Crystal record: TaOS (Cmmm)

This crystal was built from TaOSe (Cmmm; itself made from NbO2 by substitution) by replacing Se by S.

We optimised the atoms and lattice with plane-wave PBE, keeping the symmetry. For comparison we relaxed it with the machine-learned potential SevenNet-0 and r2SCAN.

Computing times, on virtual CPUs of a shared Intel Xeon (Granite Rapids) server
Method | k-points | One run
PBE | 7×7×12 | 52 s on 1 CPU
r2SCAN | 7×7×12 | 1.9 min on 1 CPU
SevenNet-0 | n/a | under 1 s on 1 CPU
One run is the wall time to compute the 6-atom cell from scratch, at fixed geometry with those k-points, plus any analysis of its bands, orbitals and charges, which differs between methods.

A machine-learned potential finds that this structure, once disturbed, distorts and gains at least 55 meV per atom. The density of states is a broadened average over interpolated bands, and can be 20% or more from the value at the Fermi level itself. The formation energy's elemental references include the S8 molecule.

The crystal is orthorhombic (Cmmm). Its primitive cell in POSCAR format:
TaOS
1.0
3.3932 -4.2959 0
3.3932 4.2959 0
0 0 3.2092
O S Ta
2 2 2
Direct
0.8106 0.8106 0.5
0.1894 0.1894 0.5
0.2868 0.7132 0
0.7132 0.2868 0
0.5 0.5 0.5
0 0 0

Formation energy (eV/atom): PBE gives −1.664, SevenNet-0 gives −1.773, r2SCAN gives −1.878
Volume per atom (Å³): PBE gives 15.59, SevenNet-0 gives 15.38, r2SCAN gives 15.33
Bulk modulus (GPa): PBE gives 170, SevenNet-0 gives 193
Density of states at E_F (states/eV per atom): PBE gives 0.50, r2SCAN gives 0.42
Shear modulus (GPa): PBE gives 82, SevenNet-0 gives 52
Highest phonon at Γ (cm⁻¹): PBE gives 592, SevenNet-0 gives 559

It has no band gap in PBE, and the states at the Fermi level are mainly Ta d.

At 0 K, PBE finds no imaginary vibration at the zone centre, though SevenNet-0 finds it unstable, with imaginary vibration in a supercell of 48 atoms (down to 64i cm⁻¹).